SrAlInSnO6 (R3)

This crystal was derived from SrIn2SnO6 (R3) by replacing 50% of the In by Al in an ordered pattern.

The geometry is from HSE06 (our DFT code, 420 eV cutoff) under symmetry constraints. Values from r2SCAN (our DFT code) follow a separate relaxation.

Computing times, on virtual CPUs of a shared AMD EPYC server
Method | k-points | One run
HSE06 (our DFT code) | 6×6×6 | 2.3 min on 2 CPUs
r2SCAN (our DFT code) | 6×6×6 | 56 s on 1 CPU
mBJ (VASP) | 6×6×6 | not given
TASK (VASP) | 6×6×6 | not given
r2SCAN50 (VASP) | 3×3×3 | not given
RPA@r2SCAN (VASP) | n/a | not given
HSE06+BSE (VASP) | 6×6×6 | not given
One run is the wall time to compute the 10-atom cell from scratch, at fixed geometry with those k-points, plus any analysis of its bands, orbitals and charges, which differs between methods. Semilocal runs correct the energies, forces and stresses of r2SCAN50 (VASP) for a coarse k-mesh, and a single run's time leaves them out. The time of a method with +BSE in its name includes its semilocal bands and screening, but not the run whose gap it borrows. The RPA's time for a cell covers about twenty starts of its program, on the primitive cell and several k-meshes, which count as one run.

The crystal is trigonal (R3). Its primitive cell in JSON:
{"lattice_angstrom": [[2.6749, 1.5444, 4.8936], [-2.6749, 1.5444, 4.8936], [0.0, -3.0887, 4.8936]], "species": ["O", "O", "O", "O", "O", "O", "Sr", "Al", "In", "Sn"], "fractional": [[0.1647, 0.5626, 0.8722], [0.5626, 0.8722, 0.1647], [0.8722, 0.1647, 0.5626], [0.4787, 0.0544, 0.6142], [0.0544, 0.6142, 0.4787], [0.6142, 0.4787, 0.0544], [0.0083, 0.0083, 0.0083], [0.7807, 0.7807, 0.7807], [0.2707, 0.2707, 0.2707], [0.477, 0.477, 0.477]]}

Property | Method and value
Band gap (eV) | HSE06 gives 3.78, r2SCAN gives 2.71
Formation energy (eV/atom) | HSE06 gives −2.237, r2SCAN gives −2.433
Volume per atom (Å³) | HSE06 gives 12.13, r2SCAN gives 12.18
Harmonic-mean electron mass (m_e) | r2SCAN gives 0.283

In HSE06 the gap is indirect. r2SCAN50 typically makes a semiconductor's gap 2.2 eV too wide. The hybrid r2SCAN50 in the program VASP disagrees on the band gap, giving 7.44 eV. Local-orbital PBEsol in the program CP2K disagrees on the band gap, giving 1.65 eV. Excitons were added by the Bethe-Salpeter equation (HSE06+BSE, in VASP), on r2SCAN bands moved rigidly to the gap of HSE06. The equation's k-mesh and limited bands can put its refractive index 5% off, or 10% near the absorption edge. HSE06's gap is often 1 to 3 eV too narrow in a wide-gap crystal, and about 1 eV in a thin film, which puts the excitons too low by as much, and an index up to 15% too high. In HSE06+BSE, the mean refractive index at 589 nm is 2.03.

At 0 K, HSE06 finds no imaginary vibration at the zone centre. The RPA's numerical error is about 5 meV per atom in a crystal with a clear gap and 15 in one without, or at times three times that, so it doesn't resolve smaller differences. In RPA@r2SCAN (VASP), at the HSE06 geometry, this crystal's formation energy from the elements is −2.491 eV/atom, and its energy of mixing from SrIn2SnO6 and SrAl2SnO6 in the R3 structure is 3.1 meV/atom.